Relaxed structures: Cu2Zn

Films of Cu2Zn with (100) faces were cut to different thicknesses. Each has the bulk's composition, and bare surfaces. Indices refer to the conventional cell of the ordered crystal (I4/mmm). On the cubic axes of the simpler crystal in which Cu and Zn aren't told apart, (100) is of the type {110}. The in-plane lattice was held at the bulk's, and all atoms relaxed.

Cu2Zn (I4/mmm), relaxed in PBEsol (GPAW):
{"group": "I4/mmm", "cell": {"a": 2.633, "c": 10.445}, "sites": [["Cu", "4e", 0, 0, 0.1684], ["Zn", "2b", 0, 0, 0.5]]}

The (100) surface of Cu2Zn (I4/mmm), 3.9 Å film, relaxed in PBEsol (GPAW):
9
Lattice="10.4454 0 0 0 2.6326 0 0 0 15.6326" pbc="T T F"
Zn 0 1.316 6.46
Cu 3.437 1.316 6.595
Cu 7.009 1.316 6.595
Cu 1.715 0 7.816
Zn 5.223 0 7.816
Cu 8.731 0 7.816
Cu 3.437 1.316 9.038
Cu 7.009 1.316 9.038
Zn 0 1.316 9.172

The (100) surface of Cu2Zn (I4/mmm), 5.3 Å film, relaxed in PBEsol (GPAW):
12
Lattice="10.4454 0 0 0 2.6326 0 0 0 16.9489" pbc="T T F"
Zn 0 1.316 6.533
Cu 3.041 1.316 6.619
Cu 7.405 1.316 6.619
Zn 5.223 0 7.088
Cu 1.484 0 8.035
Cu 8.961 0 8.035
Cu 3.739 1.316 8.914
Cu 6.707 1.316 8.914
Zn 0 1.316 9.861
Cu 2.182 0 10.33
Cu 8.263 0 10.33
Zn 5.223 0 10.416

The (100) surface of Cu2Zn (I4/mmm), 6.6 Å film, relaxed in PBEsol (GPAW):
15
Lattice="10.4454 0 0 0 2.6326 0 0 0 18.2652" pbc="T T F"
Zn 0 1.316 6.433
Cu 3.392 1.316 6.659
Cu 7.053 1.316 6.659
Zn 5.223 0 7.733
Cu 1.682 0 7.794
Cu 8.763 0 7.794
Zn 0 1.316 9.133
Cu 3.431 1.316 9.133
Cu 7.015 1.316 9.133
Cu 1.682 0 10.471
Zn 5.223 0 10.532
Cu 8.763 0 10.471
Cu 3.392 1.316 11.607
Cu 7.053 1.316 11.607
Zn 0 1.316 11.832
